Crystal record: KNaMnF5 (C2/m)

The starting structure is that of K2FeF5 (C2/m), with Fe replaced by Mn, and the K on one of its sites replaced by Na.

Method
VASP relaxed the atoms and the lattice in PBE+U, with PBE PAW potentials (F, Na_pv, K_sv, Mn_pv), a 520 eV cutoff, Gaussian smearing of 0.05 eV, U = 3.9 eV on Mn d and 5×5×3 k-points along the computed cell's own vectors. r2SCAN was run once at that geometry, with no U, from the same starting spins. The spins are collinear and spin–orbit coupling is left out, so no moment has an orbital part. An atom's moment is the part within a sphere round it, so the atoms' moments needn't add up to the cell's. In a test, such moments on V to Ni lay typically 0.2 to 0.4 μB from measured ordered moments. In a test, a search of spin orders like the one below ended with antiparallel spins for three in four known antiferromagnets, and with parallel ones for seven in eight ferromagnets.

Computing times, on virtual CPUs of a shared Intel Xeon server
Method | k-points | Work | Runs | Total CPU time
PBE+U (VASP) | 5×5×3 | 1 cell of 16 atoms, relaxed | 4 | 73 min
r2SCAN (VASP) | 5×5×3 | 1 cell of 16 atoms, fixed geometry | 1 | 58 min
A total includes any relaxation, mostly from another method's geometry, and further runs for band edges, spin states, other properties or references, whose cells and meshes can differ.

A machine-learned potential finds that the relaxed structure, once disturbed, distorts and gains about 6 meV per atom or more. The PBE+U formation energy is against the pure elements, each relaxed by the same method but with no U on Mn. It includes the fitted corrections of Wang et al. (2021) that the Materials Project uses: −0.462 eV for each F and −1.668 eV for each Mn. In a test on known compounds, such values lay typically 0.05 eV per atom from measured enthalpies, and over 0.18 in one case of ten. It doesn't show whether the crystal is stable against other compounds.

Results
Property | Method and value
Net spin moment of the 16-atom cell | PBE+U gives 8.00 μB, r2SCAN gives 8.00 μB
Formation energy | PBE+U gives −2.938 eV/atom
Volume | PBE+U gives 15.54 Å³ per atom

In PBE+U the state given has parallel spins, and a gap at the computed k-points. Its spins started with sizes of 5 μB on Mn. The crystal was first relaxed from a start with parallel spins, and one other pattern of signs was then tried at that geometry. The first state is the one given. The other had antiparallel spins that cancel, and lay 7 meV per atom of Mn above it. So small a difference leaves the true order open. The relaxation kept the symmetry of the atoms and their starting spins. Any distortions of under 0.02 Å were then averaged out.

Structure
The crystal is monoclinic (C2/m). Its 16-atom cell in extended XYZ format, in Å:
16
Lattice="6.1085 -2.9153 -0.1499 6.1085 2.9153 -0.1499 -3.3824 0 7.0625" pbc="T T T"
F 1.363 -1.458 3.456
F 1.363 1.458 3.456
F 9.233 0 4.864
F -0.398 0 1.899
F 5.542 0 4.512
F 3.292 0 2.251
F 1.056 -1.487 6.299
F 1.056 1.487 6.299
F 7.778 1.487 0.464
F 7.778 -1.487 0.464
Na 9.578 0 0.708
Na -0.743 0 6.055
K 5.733 0 1.554
K 3.101 0 5.209
Mn 7.373 0 4.752
Mn 1.461 0 2.011

Spin moments in μB, in the same order of atoms:
PBE+U: 0.03 0.03 −0.01 −0.01 −0.02 −0.02 0.03 0.03 0.03 0.03 0.00 0.00 0.00 0.00 3.84 3.84
r2SCAN: 0.04 0.04 0.01 0.01 0.00 0.00 0.04 0.04 0.04 0.04 0.00 0.00 0.00 0.00 3.76 3.76